Relaxed structures: WMoS3Te

The amount of As in WMoS3Te was varied, by putting it in place of one Te atom (next to 3 W) in cells of 36 and 24 atoms. In each cell the atoms and the lattice relaxed.

As substituting for Te (next to 3 W) in WMoS3Te (P3m1), 16.7% As, spin-polarized, relaxed in PBE+D3(BJ) (VASP):
{"group": "P31m", "cell": {"a": 5.575, "c": 24.907}, "sites": [["As", "1a", 0, 0, 0.3156], ["Mo", "1a", 0, 0, 0.1297], ["Mo", "2b", "1/3", "2/3", 0.13], ["Mo", "3c", 0, 0.6667, 0.8669], ["S", "1a", 0, 0, 0.4501], ["S", "1a", 0, 0, 0.8049], ["S", "1a", 0, 0, 0.9288], ["S", "2b", "1/3", "2/3", 0.4489], ["S", "2b", "1/3", "2/3", 0.8049], ["S", "2b", "1/3", "2/3", 0.9288], ["S", "3c", 0, 0.6666, 0.5638], ["S", "3c", 0, 0.6667, 0.6885], ["S", "3c", 0, 0.6679, 0.1906], ["Te", "2b", "1/3", "2/3", 0.3091], ["Te", "3c", 0, 0.6664, 0.0512], ["W", "1a", 0, 0, 0.6262], ["W", "2b", "1/3", "2/3", 0.6262], ["W", "3c", 0, 0.6714, 0.3885]]}
